Relaxed structures: Si5C

Biaxial strain was applied to Si5C in the (001) plane. Positive strain is tensile. The atoms and the rest of the lattice relaxed, so that the only stress is the imposed one.

Si5C (P2/m), -0.75% biaxial strain in the (001) plane, relaxed in r2SCAN (VASP):
{"group": "P2/m", "cell": {"a": 6.223, "b": 3.544, "c": 8.865, "beta": 90.71}, "sites": [["C", "2m", 0.4967, 0, 0.5919], ["Si", "2m", 0.1785, 0, 0.0347], ["Si", "2m", 0.2169, 0, 0.3032], ["Si", "2n", 0.0036, 0.5, 0.3718], ["Si", "2n", 0.3486, 0.5, 0.9302], ["Si", "2n", 0.369, 0.5, 0.6705]]}

Si5C (P2/m), -0.75% biaxial strain in the (001) plane, relaxed in PBEsol (VASP):
{"group": "P2/m", "cell": {"a": 6.196, "b": 3.53, "c": 8.85, "beta": 90.68}, "sites": [["C", "2m", 0.4946, 0, 0.5899], ["Si", "2m", 0.1799, 0, 0.034], ["Si", "2m", 0.2222, 0, 0.3023], ["Si", "2n", 0.0037, 0.5, 0.3707], ["Si", "2n", 0.3512, 0.5, 0.9259], ["Si", "2n", 0.3723, 0.5, 0.6662]]}

Si5C (P2/m), -1.5% biaxial strain in the (001) plane, relaxed in r2SCAN (VASP):
{"group": "P2/m", "cell": {"a": 6.176, "b": 3.518, "c": 8.888, "beta": 90.67}, "sites": [["C", "2m", 0.4963, 0, 0.5917], ["Si", "2m", 0.1787, 0, 0.0351], ["Si", "2m", 0.2175, 0, 0.3027], ["Si", "2n", 0.0035, 0.5, 0.3722], ["Si", "2n", 0.3493, 0.5, 0.929], ["Si", "2n", 0.3694, 0.5, 0.6701]]}

Si5C (P2/m), -1.5% biaxial strain in the (001) plane, relaxed in PBEsol (VASP):
{"group": "P2/m", "cell": {"a": 6.149, "b": 3.503, "c": 8.881, "beta": 90.54}, "sites": [["C", "2m", 0.4941, 0, 0.5896], ["Si", "2m", 0.1802, 0, 0.0345], ["Si", "2m", 0.2234, 0, 0.3017], ["Si", "2n", 0.004, 0.5, 0.3712], ["Si", "2n", 0.3521, 0.5, 0.9247], ["Si", "2n", 0.3721, 0.5, 0.666]]}

Si5C (P2/m), -2.25% biaxial strain in the (001) plane, relaxed in r2SCAN (VASP):
{"group": "P2/m", "cell": {"a": 6.129, "b": 3.491, "c": 8.914, "beta": 90.59}, "sites": [["C", "2m", 0.4958, 0, 0.5914], ["Si", "2m", 0.1789, 0, 0.0356], ["Si", "2m", 0.2184, 0, 0.3021], ["Si", "2n", 0.0035, 0.5, 0.3726], ["Si", "2n", 0.35, 0.5, 0.9278], ["Si", "2n", 0.3697, 0.5, 0.6697]]}

Si5C (P2/m), -2.25% biaxial strain in the (001) plane, relaxed in PBEsol (VASP):
{"group": "P2/m", "cell": {"a": 6.102, "b": 3.476, "c": 8.911, "beta": 90.42}, "sites": [["C", "2m", 0.4934, 0, 0.5892], ["Si", "2m", 0.1805, 0, 0.035], ["Si", "2m", 0.2247, 0, 0.301], ["Si", "2n", 0.0044, 0.5, 0.3717], ["Si", "2n", 0.3529, 0.5, 0.9235], ["Si", "2n", 0.3719, 0.5, 0.6657]]}

Si5C (P2/m), -2.25% biaxial strain in the (001) plane, other dimensions held, relaxed in r2SCAN (VASP):
{"group": "P2/m", "cell": {"a": 6.129, "b": 3.491, "c": 8.838, "beta": 90.66}, "sites": [["C", "2m", 0.4956, 0, 0.5917], ["Si", "2m", 0.1789, 0, 0.0352], ["Si", "2m", 0.2187, 0, 0.3021], ["Si", "2n", 0.0034, 0.5, 0.3719], ["Si", "2n", 0.3498, 0.5, 0.9279], ["Si", "2n", 0.3699, 0.5, 0.6694]]}

Si5C (P2/m), -2.25% biaxial strain in the (001) plane, other dimensions held, relaxed in PBEsol (VASP):
{"group": "P2/m", "cell": {"a": 6.102, "b": 3.476, "c": 8.825, "beta": 90.75}, "sites": [["C", "2m", 0.4932, 0, 0.5896], ["Si", "2m", 0.1807, 0, 0.0342], ["Si", "2m", 0.2245, 0, 0.3008], ["Si", "2n", 0.0043, 0.5, 0.3708], ["Si", "2n", 0.3525, 0.5, 0.9233], ["Si", "2n", 0.3725, 0.5, 0.665]]}
